Relaxed structures: NaZnF3

Superlattices of NaZnF3 and NaFeF3 were built with (001) interfaces. Each has n planes of Zn and then n of Fe, and n was varied. Each stands free: its atoms and lattice relaxed, so the two kinds of layer share one in-plane lattice. The two pure crystals are given unstrained, in the same structure.

NaFeF3 (Cmcm), spin-polarized, relaxed in PBEsol (GPAW):
{"group": "Cmcm", "cell": {"a": 2.925, "b": 10.5, "c": 7.482}, "sites": [["F", "4c", 0, 0.0764, 0.25], ["F", "8f", 0, 0.3644, 0.063], ["Fe", "4a", 0, 0, 0], ["Na", "4c", 0, 0.2539, 0.75]]}
